GaAlBSb3 (Imm2)

This crystal was modelled from GaAlBAs3 (Imm2; itself made from GaAs by substitution) by replacing As by Sb.

r2SCAN: meta-GGA DFT (our DFT code), gave the structure
HSE06: hybrid DFT (VASP), at the r2SCAN geometry

Computing times, on virtual CPUs of a shared AMD EPYC server
Method | k-points | One run
r2SCAN (our DFT code) | 7×7×7 | 80 s on 1 CPU
r2SCAN (VASP) | 7×7×7 | not given
LAK (VASP) | 7×7×7 | not given
HSE06 (VASP) | 4×4×4 | not given
HSEsol (our DFT code) | 4×4×4 | 1.7 min on 1 CPU
One run is the wall time to compute the 6-atom cell from scratch, at fixed geometry with those k-points, plus any analysis of its bands, orbitals and charges, which differs between methods. Semilocal runs correct the energies, forces and stresses of HSEsol (our DFT code) for a coarse k-mesh, and a single run's time leaves them out.

Spin-orbit coupling is left out of the properties listed below, though the crystal holds Sb. For the thermal conductivity, force constants were fitted to randomly displaced supercells, with k-meshes of their own, for the phonons' Boltzmann equation with three-phonon, four-phonon and isotope scattering. The crystal is perfect, ordered and at its 0 K volume, and conduction and scattering by electrons are left out. With r2SCAN or PBEsol, half of about 90 measured crystals came within a fifth and nine in ten within a factor of 2, not counting the softest and most anharmonic, for which no value is given. Where a gap was too narrow for Born charges, long-range dipole forces are left out, which in tests changed a value by up to about 10%. A random alloy can conduct several times less than an ordered one, and tens of times less if its masses differ widely. A learned potential lacks long-range dipole forces, and is typically 10 to 25% from DFT.

Band gap (eV): r2SCAN gives 0.22, HSE06 gives 0.62
Formation energy (eV/atom): r2SCAN gives 0.086
Volume per atom (Å³): r2SCAN gives 25.26
Mean lattice thermal conductivity at 300 K (W/(m K)): r2SCAN gives 25.5

The r2SCAN gap is so narrow that the bands may be crossed or inverted. MS0 in the program VASP has no result, as its relaxation didn't settle in 14 steps.

At 0 K, r2SCAN finds no imaginary vibration at the zone centre. In r2SCAN it is unstable against its elements.

data_GaAlBSb3
_symmetry_space_group_name_H-M 'Imm2'
_symmetry_Int_Tables_number 44
_cell_length_a 4.107
_cell_length_b 4.124
_cell_length_c 17.899
_cell_angle_alpha 90
_cell_angle_beta 90
_cell_angle_gamma 90
loop_
_atom_site_label
_atom_site_fract_x
_atom_site_fract_y
_atom_site_fract_z
B1 0 0 0.001
Al1 0 0 0.3391
Ga1 0 0 0.6595
Sb1 0 0.5 0.2489
Sb2 0.5 0 0.4312
Sb3 0.5 0 0.0703